Relaxed structures from a DFT study of Ag on B's site in BN (P63/mmc)

They can include metastable forms and reference structures, such as a clean host or a free molecule. Learned potentials proposed many of the starting structures, and made any amorphous part.

A periodic cell (1 Ag, 99 B and 100 N atoms, charge -1, atomic moments summing to 0.8 μB), relaxed in r2SCAN+rVV10:
200
Lattice="12.5026 0 0 6.2513 10.8276 0 0 0 13.0573" pbc="T T T"
N 11.131 0.678 1.17
N 1.362 0.688 1.406
B 9.978 1.406 1.415
N 6.243 9.39 1.428
B 7.516 10.12 1.43
B 17.461 10.126 1.364
B 2.524 1.427 1.528
N 9.983 2.882 1.519
B 11.238 3.605 1.549
B 6.246 7.963 1.539
N 8.766 9.365 1.517
N 16.226 9.362 1.538
N 3.788 0.716 1.574
N 8.71 0.712 1.581
B 5.012 1.442 1.625
B 7.49 1.44 1.628
N 2.52 2.89 1.611
N 5.008 2.89 1.639
N 7.494 2.888 1.626
N 12.508 3.012 1.642
B 3.754 3.609 1.628
B 6.252 3.612 1.637
B 8.751 3.604 1.59
B 13.768 3.614 1.598
N 3.756 5.058 1.629
N 6.251 5.057 1.634
N 8.746 5.056 1.617
N 11.241 5.065 1.557
N 13.762 5.071 1.579
B 5.001 5.782 1.621
B 7.499 5.781 1.62
B 9.996 5.777 1.59
B 12.499 5.771 1.584
B 15.006 5.779 1.609
N 4.999 7.22 1.589
N 7.496 7.222 1.59
N 10 7.216 1.607
N 12.498 7.215 1.618
N 14.997 7.216 1.621
B 8.752 7.938 1.571
B 11.249 7.935 1.613
B 13.746 7.934 1.623
B 16.245 7.938 1.588
N 11.254 9.375 1.621
N 13.739 9.373 1.634
B 10.006 10.101 1.568
B 12.498 10.1 1.637
B 14.987 10.098 1.58
N 6.249 0.716 1.65
Ag 12.401 1.264 2.853
B 3.753 0.722 4.946
B 6.25 0.722 4.905
N 5.001 1.444 4.92
N 7.499 1.444 4.924
B 5.001 2.888 4.915
B 7.5 2.888 4.917
N 3.751 3.61 4.938
N 6.25 3.61 4.907
N 8.75 3.611 4.94
B 3.751 5.053 4.912
B 6.251 5.053 4.898
B 8.751 5.054 4.912
B 11.251 5.056 4.949
B 13.753 5.056 4.948
N 5 5.775 4.903
N 7.501 5.775 4.901
N 10.002 5.775 4.915
N 12.502 5.775 4.931
N 15.003 5.775 4.917
B 5 7.218 4.911
B 7.502 7.218 4.908
B 10.002 7.219 4.899
B 12.502 7.219 4.9
B 15.002 7.218 4.901
N 6.251 7.939 4.934
N 8.752 7.94 4.912
N 11.252 7.94 4.899
N 13.752 7.94 4.901
N 16.252 7.939 4.917
B 8.753 9.382 4.942
B 11.252 9.384 4.899
B 13.752 9.384 4.902
B 16.25 9.381 4.947
N 10.002 10.106 4.929
N 12.502 10.106 4.903
N 15.002 10.105 4.934
B 8.747 0.722 4.953
B 11.236 0.717 5.048
N 2.505 1.446 5.019
N 9.992 1.447 5.031
B 2.504 2.889 4.99
B 9.996 2.889 4.998
N 11.249 3.612 5.023
N 13.755 3.612 5.02
B 6.25 9.379 4.99
N 7.502 10.102 5.014
N 17.501 10.099 5.02
B 1.264 0.717 5.051
N 12.501 1.445 5.125
B 12.502 2.905 5.062
N 1.25 0.722 8.196
N 3.751 0.722 8.184
N 6.251 0.722 8.172
N 8.751 0.722 8.183
N 11.252 0.722 8.194
B 2.5 1.444 8.198
B 5.001 1.444 8.18
B 7.502 1.444 8.179
B 10.002 1.444 8.196
B 12.502 1.444 8.209
N 2.501 2.888 8.195
N 5.001 2.888 8.176
N 7.501 2.888 8.175
N 10.002 2.888 8.192
N 12.503 2.888 8.201
B 3.751 3.609 8.184
B 6.251 3.609 8.173
B 8.752 3.609 8.183
B 11.252 3.61 8.198
B 13.753 3.61 8.2
N 3.751 5.053 8.174
N 6.251 5.053 8.167
N 8.752 5.053 8.173
N 11.252 5.054 8.185
N 13.753 5.053 8.186
B 5.001 5.775 8.17
B 7.502 5.775 8.17
B 10.002 5.775 8.178
B 12.502 5.775 8.183
B 15.003 5.775 8.178
N 5.001 7.219 8.168
N 7.502 7.219 8.168
N 10.002 7.219 8.169
N 12.502 7.219 8.17
N 15.003 7.219 8.169
B 6.251 7.941 8.176
B 8.752 7.941 8.174
B 11.252 7.94 8.171
B 13.753 7.941 8.171
B 16.253 7.941 8.173
N 6.251 9.384 8.184
N 8.752 9.384 8.179
N 11.252 9.384 8.169
N 13.752 9.384 8.168
N 16.253 9.384 8.178
B 7.502 10.106 8.192
B 10.002 10.106 8.181
B 12.502 10.106 8.172
B 15.003 10.106 8.179
B 17.503 10.106 8.191
B 1.247 0.725 11.427
B 3.749 0.724 11.422
B 6.252 0.724 11.423
B 8.756 0.724 11.405
B 11.257 0.725 11.434
N 2.503 1.445 11.41
N 5.002 1.445 11.421
N 7.502 1.445 11.411
N 10.001 1.446 11.386
N 12.505 1.445 11.383
B 2.5 2.886 11.429
B 5.001 2.888 11.428
B 7.503 2.888 11.418
B 10.004 2.885 11.413
B 12.504 2.882 11.429
N 3.752 3.61 11.424
N 6.252 3.61 11.42
N 8.751 3.61 11.408
N 11.253 3.609 11.416
N 13.754 3.61 11.425
B 11.253 5.05 11.426
B 3.752 5.053 11.425
B 6.252 5.053 11.42
B 8.752 5.052 11.418
B 13.754 5.05 11.43
N 5.002 5.775 11.413
N 7.502 5.775 11.411
N 10.002 5.775 11.414
N 12.503 5.775 11.42
N 15.004 5.775 11.42
B 5.003 7.219 11.405
B 7.501 7.219 11.406
B 10.002 7.218 11.416
B 12.504 7.218 11.423
B 15.005 7.219 11.417
N 6.252 7.939 11.388
N 8.752 7.94 11.402
N 11.253 7.941 11.416
N 13.754 7.941 11.416
N 16.254 7.94 11.398
B 6.251 9.387 11.397
B 8.75 9.386 11.409
B 11.252 9.385 11.421
B 13.755 9.386 11.418
B 16.257 9.387 11.398
N 7.502 10.106 11.393
N 10.003 10.106 11.409
N 12.503 10.107 11.419
N 15.004 10.106 11.4
N 17.504 10.104 11.379

A periodic cell (1 Ag, 99 B and 100 N atoms, charge +1, atomic moments summing to 0.8 μB), relaxed in r2SCAN+rVV10:
200
Lattice="12.5026 0 0 6.2513 10.8276 0 0 0 13.0573" pbc="T T T"
Ag 12.51 1.838 0.352
N 1.414 0.658 1.424
N 11.092 0.662 1.367
B 17.501 10.088 1.544
B 9.957 1.454 1.637
N 6.252 5.056 1.64
B 7.498 5.778 1.649
N 5.004 7.22 1.638
N 7.502 7.219 1.626
B 6.253 7.939 1.612
B 8.755 7.931 1.643
N 6.253 9.385 1.559
N 8.767 9.371 1.637
N 16.243 9.376 1.645
B 7.51 10.083 1.56
N 3.783 0.714 1.712
N 6.253 0.717 1.681
N 8.724 0.716 1.701
B 5.018 1.447 1.694
B 7.488 1.448 1.688
B 2.55 1.453 1.673
N 2.517 2.894 1.745
N 5.007 2.889 1.673
N 7.497 2.89 1.661
N 9.989 2.895 1.713
B 3.766 3.617 1.712
B 6.252 3.614 1.657
B 8.739 3.618 1.689
N 3.757 5.057 1.706
N 8.748 5.057 1.684
B 5.006 5.778 1.66
B 9.993 5.78 1.726
B 15.015 5.78 1.748
N 10.004 7.215 1.673
N 12.504 7.214 1.712
N 15.005 7.218 1.701
B 11.254 7.935 1.684
B 13.754 7.935 1.697
B 16.255 7.934 1.664
N 11.259 9.376 1.668
N 13.75 9.376 1.678
B 10.015 10.097 1.672
B 12.504 10.1 1.68
B 14.993 10.098 1.674
B 11.225 3.626 1.847
N 11.245 5.064 1.81
N 13.761 5.065 1.824
B 12.503 5.779 1.794
B 13.783 3.625 1.864
N 12.502 2.977 1.981
B 1.25 0.723 4.91
B 3.753 0.722 4.91
B 6.253 0.722 4.911
B 8.753 0.722 4.903
B 11.256 0.723 4.905
N 2.502 1.444 4.913
N 5.003 1.444 4.913
N 7.503 1.444 4.907
N 10.004 1.444 4.902
N 12.504 1.444 4.934
B 2.503 2.887 4.934
B 5.003 2.888 4.919
B 7.503 2.888 4.912
B 10.003 2.888 4.922
B 12.504 2.885 4.936
N 3.753 3.61 4.928
N 6.253 3.61 4.912
N 8.753 3.61 4.916
N 11.253 3.61 4.939
N 13.755 3.61 4.946
B 3.753 5.054 4.929
B 6.253 5.054 4.911
B 8.753 5.054 4.92
B 11.253 5.054 4.943
B 13.755 5.054 4.949
N 5.003 5.775 4.912
N 7.503 5.775 4.906
N 10.003 5.776 4.928
N 12.504 5.775 4.945
N 15.005 5.776 4.937
B 5.003 7.219 4.903
B 7.503 7.219 4.899
B 10.003 7.219 4.918
B 12.504 7.22 4.933
B 15.005 7.22 4.924
N 6.253 7.941 4.889
N 8.753 7.941 4.899
N 11.254 7.941 4.919
N 13.754 7.941 4.923
N 16.255 7.941 4.904
B 6.253 9.385 4.887
B 8.753 9.385 4.896
B 11.254 9.385 4.913
B 13.755 9.385 4.913
B 16.255 9.385 4.897
N 7.503 10.107 4.887
N 10.004 10.106 4.903
N 12.504 10.106 4.911
N 15.005 10.106 4.902
N 17.505 10.107 4.886
N 1.251 0.722 8.118
N 3.751 0.722 8.134
N 6.252 0.722 8.147
N 8.752 0.722 8.13
N 11.253 0.722 8.115
B 2.503 1.443 8.122
B 5.002 1.444 8.141
B 7.501 1.444 8.138
B 10 1.443 8.117
B 12.503 1.443 8.106
N 2.501 2.888 8.134
N 5.002 2.887 8.149
N 7.502 2.888 8.145
N 10.002 2.888 8.127
N 12.503 2.887 8.131
B 3.753 3.61 8.142
B 6.252 3.609 8.149
B 8.751 3.61 8.136
B 11.251 3.611 8.124
B 13.755 3.611 8.128
N 8.752 5.053 8.147
N 11.252 5.053 8.141
N 13.753 5.053 8.145
B 7.502 5.775 8.147
B 10.001 5.775 8.143
B 12.503 5.776 8.144
B 15.004 5.775 8.148
N 5.001 7.218 8.144
N 7.502 7.218 8.142
N 10.002 7.218 8.149
B 6.252 7.939 8.132
B 8.752 7.939 8.138
B 16.254 7.94 8.14
N 6.252 9.383 8.118
N 8.752 9.384 8.13
N 11.253 9.384 8.15
N 13.753 9.384 8.15
N 16.254 9.384 8.13
B 7.502 10.103 8.115
B 10.003 10.105 8.135
B 12.503 10.106 8.147
B 15.003 10.105 8.133
B 17.503 10.104 8.114
N 3.751 5.053 8.153
N 6.252 5.053 8.154
B 5.002 5.775 8.15
N 12.503 7.218 8.156
N 15.004 7.218 8.153
B 11.252 7.94 8.15
B 13.753 7.94 8.151
B 1.278 0.699 11.211
B 11.223 0.699 11.205
N 12.502 1.434 11.208
B 12.501 2.911 11.175
B 8.743 0.718 11.345
N 2.505 1.441 11.271
N 9.996 1.442 11.258
B 2.513 2.885 11.3
B 9.989 2.886 11.284
N 11.25 3.61 11.267
N 13.753 3.608 11.287
B 6.251 9.376 11.299
N 7.504 10.099 11.275
N 17.5 10.099 11.269
B 3.76 0.718 11.353
B 6.251 0.721 11.414
N 5.002 1.444 11.403
N 7.501 1.444 11.398
B 5.004 2.886 11.401
B 7.498 2.887 11.395
N 3.749 3.608 11.384
N 6.251 3.609 11.419
N 8.752 3.608 11.37
B 3.751 5.055 11.409
B 6.251 5.053 11.419
B 8.751 5.055 11.397
B 11.249 5.063 11.358
B 13.754 5.063 11.37
N 5 5.774 11.424
N 7.502 5.774 11.419
N 10.003 5.775 11.407
N 12.502 5.773 11.399
N 15.001 5.774 11.42
B 4.999 7.218 11.402
B 7.503 7.218 11.4
B 10.004 7.22 11.42
B 12.502 7.223 11.43
B 15.001 7.22 11.426
N 6.251 7.939 11.378
N 8.753 7.939 11.405
N 11.253 7.94 11.436
N 13.752 7.94 11.438
N 16.251 7.939 11.406
B 8.759 9.378 11.356
B 11.255 9.384 11.422
B 13.751 9.384 11.422
B 16.246 9.378 11.352
N 10.003 10.105 11.386
N 12.502 10.106 11.43
N 15.002 10.105 11.382

A periodic cell (1 Ag, 47 B and 48 N atoms, charge -2), relaxed in r2SCAN+rVV10:
96
Lattice="3.7508 -6.4965 6.5286 -7.5016 0 6.5286 -5.001 -8.662 0" pbc="T T T"
N -3.617 -8.005 1.432
B -3.708 -9.359 1.635
B -2.488 -7.243 1.61
B -1.259 -5.049 1.619
N -3.738 -3.578 1.566
N -1.242 -3.599 1.601
B -2.497 -2.87 1.551
B 0.004 -2.859 1.637
N -2.503 -1.441 1.56
N -2.493 -5.765 1.658
N 0.011 -1.433 1.71
B -3.776 -5.031 1.78
B -1.27 -0.691 1.832
N -4.982 -5.632 2.111
N -6.37 -8.018 2.22
B -3.757 -12.289 4.796
N -2.507 -11.564 4.783
B -2.507 -10.12 4.828
N -3.754 -9.403 4.848
B -6.246 -7.957 4.803
B -3.76 -7.956 4.837
B -1.254 -7.96 4.847
N 0 -7.24 4.845
B -5 -5.802 4.828
B -0.004 -5.796 4.827
N 1.242 -5.072 4.77
B -4.998 -1.467 4.849
N -5.003 -11.571 4.852
B -7.498 -10.124 4.879
B -5.006 -10.123 4.855
N -8.753 -9.404 4.864
N -6.253 -9.408 4.886
N -1.251 -9.404 4.856
B -8.747 -7.958 4.868
N -7.505 -7.237 4.901
N -4.998 -7.238 4.886
N -2.499 -7.238 4.85
B -7.5 -5.798 4.902
B -2.503 -5.795 4.855
N -6.253 -5.073 4.908
N -3.747 -5.073 4.89
N -1.249 -5.073 4.854
B -6.25 -3.637 4.891
B -3.749 -3.636 4.883
B -1.252 -3.63 4.862
N -5 -2.909 4.878
N -2.5 -2.908 4.885
Ag -1.564 -13.598 6.978
N -1.249 -7.923 8.039
B -2.492 -7.206 8.048
B -3.74 -9.362 8.138
B -1.243 -9.37 8.104
N -6.225 -7.933 8.146
N -3.746 -7.918 8.072
B -4.989 -7.202 8.094
B 0.008 -7.205 8.087
N -7.489 -5.766 8.14
N -4.996 -5.76 8.098
N -2.499 -5.764 8.056
N -0.016 -5.763 8.148
B -6.25 -5.036 8.119
B -3.743 -5.047 8.087
B -1.243 -5.045 8.11
N -6.238 -3.598 8.142
N -3.728 -3.612 8.134
N -6.236 -12.263 8.161
B -7.478 -11.544 8.153
N -7.473 -10.104 8.182
N -4.984 -10.096 8.177
N -2.507 -10.065 8.188
B -8.727 -9.381 8.222
B -6.227 -9.378 8.16
N -8.696 -7.94 8.243
B -7.476 -7.213 8.179
B -4.977 -2.887 8.182
B -4.969 -11.55 8.258
N -9.96 -10.132 8.253
B -3.748 -13.746 8.471
N -3.751 -12.254 8.459
B -2.456 -11.512 8.451
N -8.752 -13.735 11.214
B -7.489 -14.464 11.304
B -8.753 -12.28 11.312
N -5.001 -7.247 11.331
N -2.5 -7.242 11.321
B -5.01 -5.803 11.303
N -6.252 -13.734 11.35
B -6.251 -12.29 11.39
N -7.5 -11.566 11.358
N -5.004 -11.569 11.445
B -7.503 -10.124 11.396
B -5.001 -10.129 11.429
N -6.252 -9.405 11.408
N -3.75 -9.406 11.413
B -6.252 -7.963 11.38
B -3.75 -7.966 11.358

A periodic cell (1 Ag, 47 B and 48 N atoms, charge -2), relaxed in r2SCAN+rVV10:
96
Lattice="3.7508 -6.4965 6.5286 -7.5016 0 6.5286 -5.001 -8.662 0" pbc="T T T"
N -2.492 -5.773 1.75
B -1.264 -5.058 1.683
N -1.25 -3.609 1.684
B -2.508 -2.882 1.723
B -0.003 -2.872 1.682
N -2.521 -1.462 1.74
B -3.717 -9.372 1.796
B -2.494 -7.252 1.794
N -5.008 -5.657 1.823
B -3.783 -5.042 1.786
N -3.745 -3.581 1.755
N 0.003 -1.452 1.76
B -1.276 -0.698 1.804
N -6.355 -7.992 1.882
N -3.638 -8.006 1.899
B -3.756 -12.268 4.823
N -2.506 -11.545 4.796
N 1.244 -5.051 4.794
N -5.002 -11.549 4.886
B -7.499 -10.103 4.902
B -5.002 -10.102 4.888
B -2.506 -10.103 4.862
N -8.752 -9.383 4.887
N -6.252 -9.384 4.906
N -3.752 -9.384 4.897
N -1.251 -9.384 4.884
B -8.747 -7.938 4.859
B -6.246 -7.937 4.863
B -3.756 -7.937 4.865
B -1.253 -7.939 4.897
N -7.501 -7.216 4.891
N -5.001 -7.218 4.909
N -2.499 -7.218 4.91
N 0.001 -7.218 4.886
B -7.498 -5.776 4.88
B -5 -5.781 4.869
B -2.502 -5.776 4.901
B -0.002 -5.774 4.869
N -6.251 -5.053 4.9
N -3.749 -5.053 4.91
N -1.25 -5.052 4.907
B -6.25 -3.614 4.887
B -3.75 -3.613 4.905
B -1.251 -3.609 4.902
N -5 -2.889 4.899
N -2.5 -2.887 4.918
B -4.999 -1.446 4.864
Ag -1.243 -13.744 6.866
N -6.254 -12.275 8.139
B -7.493 -11.555 8.123
N -7.488 -10.114 8.14
B -6.242 -9.388 8.134
N -6.236 -7.942 8.125
N -3.758 -7.924 8.126
B -5.001 -7.212 8.104
B -2.502 -7.218 8.134
N -5.007 -5.772 8.095
N -2.518 -5.777 8.107
B -3.756 -5.057 8.093
B -6.259 -5.048 8.126
N -3.742 -3.622 8.106
B -4.988 -11.557 8.181
N -9.97 -10.143 8.226
N -4.999 -10.102 8.155
B -8.74 -9.39 8.2
B -3.754 -9.366 8.177
B -1.255 -9.379 8.243
N -8.704 -7.949 8.236
N -1.261 -7.934 8.184
B -7.485 -7.223 8.165
B -0.006 -7.216 8.227
N -7.497 -5.777 8.159
N -0.045 -5.775 8.228
B -1.265 -5.059 8.152
N -6.247 -3.613 8.15
B -4.989 -2.898 8.154
B -3.753 -13.744 8.308
N -3.763 -12.265 8.257
B -2.477 -11.532 8.3
N -2.524 -10.066 8.259
N -8.751 -13.714 11.136
B -7.491 -14.442 11.282
N -6.245 -13.711 11.323
B -8.753 -12.259 11.282
B -6.247 -12.269 11.347
N -7.497 -11.544 11.319
B -3.75 -7.946 11.343
N -5.002 -7.226 11.314
N -2.498 -7.226 11.315
B -5.01 -5.78 11.283
N -5 -11.548 11.401
B -7.503 -10.104 11.389
B -5 -10.107 11.406
N -6.251 -9.385 11.406
N -3.75 -9.386 11.401
B -6.252 -7.942 11.388

A periodic cell (48 B and 48 N atoms), relaxed in HSE06:
96
Lattice="3.7508 -6.4965 6.5286 -7.5016 0 6.5286 -5.001 -8.662 0" pbc="T T T"
B -3.751 -9.384 1.632
N -6.251 -7.94 1.632
N -3.751 -7.94 1.632
B -5.001 -7.218 1.632
B -2.501 -7.218 1.632
N -5.001 -5.775 1.632
N -2.501 -5.775 1.632
B -3.751 -5.053 1.632
B -1.25 -5.053 1.632
N -3.751 -3.609 1.632
N -1.25 -3.609 1.632
B -2.501 -2.887 1.632
B 0 -2.887 1.632
N -2.5 -1.444 1.632
N 0 -1.444 1.632
B -1.25 -0.722 1.632
B -3.751 -12.271 4.896
N -5.001 -11.549 4.896
N -2.5 -11.549 4.896
B -7.502 -10.106 4.896
B -5.001 -10.106 4.896
B -2.5 -10.106 4.896
N -8.752 -9.384 4.896
N -6.251 -9.384 4.896
N -3.751 -9.384 4.896
N -1.25 -9.384 4.896
B -8.752 -7.94 4.896
B -6.251 -7.94 4.896
B -3.751 -7.94 4.896
B -1.25 -7.94 4.896
N -7.502 -7.218 4.896
N -5.001 -7.218 4.896
N -2.501 -7.218 4.896
N 0 -7.218 4.896
B -7.502 -5.775 4.896
B -5.001 -5.775 4.896
B -2.5 -5.775 4.896
B 0 -5.775 4.896
N -6.251 -5.053 4.896
N -3.751 -5.053 4.896
N -1.25 -5.053 4.896
N 1.25 -5.053 4.896
B -6.251 -3.609 4.896
B -3.751 -3.609 4.896
B -1.25 -3.609 4.896
N -5.001 -2.887 4.896
N -2.5 -2.887 4.896
B -5.001 -1.444 4.896
B -3.751 -13.715 8.161
N -6.251 -12.271 8.161
N -3.751 -12.271 8.161
B -7.502 -11.549 8.161
B -5.001 -11.549 8.161
B -2.5 -11.549 8.161
N -10.002 -10.106 8.161
N -7.502 -10.106 8.161
N -5.001 -10.106 8.161
N -2.5 -10.106 8.161
B -8.752 -9.384 8.161
B -6.251 -9.384 8.161
B -3.751 -9.384 8.161
B -1.25 -9.384 8.161
N -8.752 -7.94 8.161
N -6.251 -7.94 8.161
N -3.751 -7.94 8.161
N -1.25 -7.94 8.161
B -7.502 -7.218 8.161
B -5.001 -7.218 8.161
B -2.5 -7.218 8.161
B 0 -7.218 8.161
N -7.502 -5.775 8.161
N -5.001 -5.775 8.161
N -2.5 -5.775 8.161
N 0 -5.775 8.161
B -6.251 -5.053 8.161
B -3.751 -5.053 8.161
B -1.25 -5.053 8.161
N -6.251 -3.609 8.161
N -3.751 -3.609 8.161
B -5.001 -2.887 8.161
B -7.502 -14.437 11.425
N -8.752 -13.715 11.425
N -6.251 -13.715 11.425
B -8.752 -12.271 11.425
B -6.251 -12.271 11.425
N -7.502 -11.549 11.425
N -5.001 -11.549 11.425
B -7.502 -10.106 11.425
B -5.001 -10.106 11.425
N -6.251 -9.384 11.425
N -3.751 -9.384 11.425
B -6.251 -7.94 11.425
B -3.751 -7.94 11.425
N -5.001 -7.218 11.425
N -2.5 -7.218 11.425
B -5.001 -5.775 11.425

A periodic cell (1 Ag, 47 B and 48 N atoms, charge +1, net moment 1 μB), relaxed in HSE06:
96
Lattice="3.7508 -6.4965 6.5286 -7.5016 0 6.5286 -5.001 -8.662 0" pbc="T T T"
N -3.574 -8.011 1.453
B -3.737 -9.416 1.579
B 0.006 -2.89 1.632
N 0.003 -1.443 1.593
B -1.256 -0.748 1.578
B -2.434 -7.21 1.677
N -2.48 -5.77 1.743
B -1.231 -5.047 1.695
N -1.244 -3.607 1.684
B -2.493 -2.89 1.729
N -2.511 -1.454 1.676
B -3.713 -5.034 1.85
N -3.746 -3.601 1.814
N -5.005 -5.668 1.948
B -3.764 -12.274 4.793
N -2.503 -11.553 4.776
B -2.503 -10.099 4.85
N 1.245 -5.057 4.775
N -5 -11.55 4.866
B -7.499 -10.109 4.914
B -5.001 -10.104 4.89
N -8.748 -9.385 4.889
N -6.25 -9.386 4.909
N -3.748 -9.385 4.891
N -1.251 -9.388 4.882
B -8.741 -7.945 4.858
B -6.244 -7.942 4.923
B -3.753 -7.939 4.927
B -1.253 -7.94 4.903
N -7.497 -7.222 4.901
N -4.999 -7.219 4.949
N -2.5 -7.222 4.927
N -0.002 -7.221 4.882
B -7.499 -5.779 4.912
B -4.999 -5.777 4.946
B -2.502 -5.778 4.936
B -0.01 -5.78 4.856
N -6.252 -5.056 4.941
N -1.251 -5.055 4.908
B -6.25 -3.614 4.927
B -3.749 -3.611 4.945
B -1.251 -3.612 4.904
N -5 -2.89 4.93
N -2.497 -2.89 4.932
B -4.992 -1.451 4.876
N -3.748 -5.053 4.954
Ag -1.242 -13.368 6.932
N -2.674 -14.505 7.937
B -3.757 -5.061 8.15
N -6.25 -3.612 8.148
B -4.996 -2.902 8.149
B -3.816 -13.709 8.172
N -6.261 -12.277 8.173
N -3.77 -12.27 8.237
B -7.504 -11.554 8.16
B -5.019 -11.547 8.204
N -9.984 -10.124 8.163
N -7.496 -10.114 8.17
N -5.005 -10.11 8.205
B -8.737 -9.394 8.183
B -6.25 -9.388 8.18
B -3.764 -9.381 8.239
N -8.709 -7.95 8.23
N -6.24 -7.947 8.174
N -3.754 -7.945 8.189
N -1.26 -7.948 8.232
B -7.474 -7.217 8.197
B -4.998 -7.223 8.164
B -2.508 -7.226 8.196
B -0.014 -7.231 8.216
N -7.492 -5.775 8.181
N -5.002 -5.78 8.153
N -2.514 -5.784 8.177
N -0.041 -5.788 8.22
B -6.247 -5.055 8.154
B -1.276 -5.056 8.192
N -3.749 -3.619 8.161
N -2.511 -10.094 8.322
B -1.253 -9.382 8.307
B -2.541 -11.527 8.356
B -8.755 -12.253 11.232
B -7.475 -14.463 11.27
N -8.753 -13.729 11.273
N -6.247 -13.72 11.317
B -6.24 -12.276 11.342
N -7.502 -11.556 11.327
N -5.005 -7.228 11.322
N -2.497 -7.229 11.331
B -5.03 -5.799 11.263
N -5.002 -11.553 11.415
B -7.503 -10.102 11.386
B -5.002 -10.108 11.42
N -6.255 -9.389 11.414
N -3.752 -9.387 11.426
B -3.752 -7.951 11.355
B -6.26 -7.947 11.384

A periodic cell (1 Ag, 47 B and 48 N atoms, net moment 2 μB), relaxed in HSE06:
96
Lattice="3.7508 -6.4965 6.5286 -7.5016 0 6.5286 -5.001 -8.662 0" pbc="T T T"
B -3.733 -9.415 1.545
B -3.739 -5.034 1.545
N -3.75 -3.588 1.542
B -2.5 -2.889 1.542
N -2.519 -1.456 1.5
N 0.001 -1.455 1.53
B -1.262 -0.745 1.452
N -3.623 -8.018 1.604
B -2.47 -7.218 1.587
N -2.492 -5.771 1.599
B -1.249 -5.052 1.613
N -1.249 -3.611 1.583
B 0 -2.891 1.582
Ag -5.12 -7.247 2.84
N 1.251 -5.052 4.846
B -3.748 -12.273 4.873
N -5 -11.548 4.903
N -2.499 -11.549 4.872
B -7.506 -10.108 4.943
B -2.494 -10.111 4.919
N -8.75 -9.382 4.913
N -1.248 -9.383 4.891
B -8.759 -7.94 4.937
B -1.243 -7.942 4.913
N 0.002 -7.218 4.864
B 0.003 -5.774 4.868
N -1.25 -5.052 4.9
B -6.252 -3.603 4.931
B -3.75 -3.603 4.939
B -1.249 -3.608 4.904
N -5.001 -2.887 4.911
N -2.5 -2.886 4.913
B -5.002 -1.442 4.89
B -4.999 -10.111 4.978
N -6.252 -9.387 5.011
N -3.747 -9.387 4.996
N -7.505 -7.216 5.013
N -2.494 -7.218 4.993
B -7.507 -5.77 4.988
B -2.494 -5.772 4.972
N -6.252 -5.049 5.011
N -3.747 -5.048 5.005
B -6.269 -7.951 5.073
B -3.729 -7.951 5.057
N -4.998 -7.217 5.105
B -4.998 -5.751 5.068
N -2.621 -14.501 7.878
B -3.787 -13.712 7.981
N -1.258 -12.13 8.041
B -2.523 -11.52 8.041
N -0.034 -5.774 8.045
N -6.255 -12.271 8.14
N -3.769 -12.263 8.054
B -5.008 -11.544 8.12
N -9.979 -10.132 8.086
N -2.517 -10.076 8.078
B -8.741 -9.39 8.123
B -3.76 -9.37 8.137
B -1.256 -9.374 8.087
N -8.721 -7.946 8.117
N -1.258 -7.934 8.115
B -0.011 -7.217 8.058
B -1.269 -5.051 8.119
B -4.995 -2.901 8.134
B -7.5 -11.553 8.159
N -7.496 -10.112 8.16
N -5.005 -10.101 8.156
B -6.251 -9.385 8.171
N -6.244 -7.941 8.177
N -3.758 -7.93 8.171
B -7.488 -7.217 8.159
B -5.003 -7.212 8.19
B -2.505 -7.216 8.155
N -7.499 -5.774 8.17
N -5.003 -5.772 8.186
N -2.512 -5.777 8.165
B -6.253 -5.052 8.177
B -3.753 -5.053 8.181
N -6.251 -3.614 8.151
N -3.747 -3.615 8.164
B -7.505 -14.436 11.393
N -8.749 -13.714 11.361
N -6.251 -13.715 11.415
B -8.75 -12.275 11.391
B -6.252 -12.272 11.414
N -7.499 -11.549 11.389
N -5 -11.548 11.438
B -7.499 -10.108 11.393
B -4.999 -10.104 11.406
N -6.249 -9.385 11.381
N -3.749 -9.383 11.406
B -6.248 -7.941 11.376
B -3.75 -7.938 11.384
N -5 -7.219 11.365
N -2.498 -7.219 11.391
B -4.997 -5.773 11.379
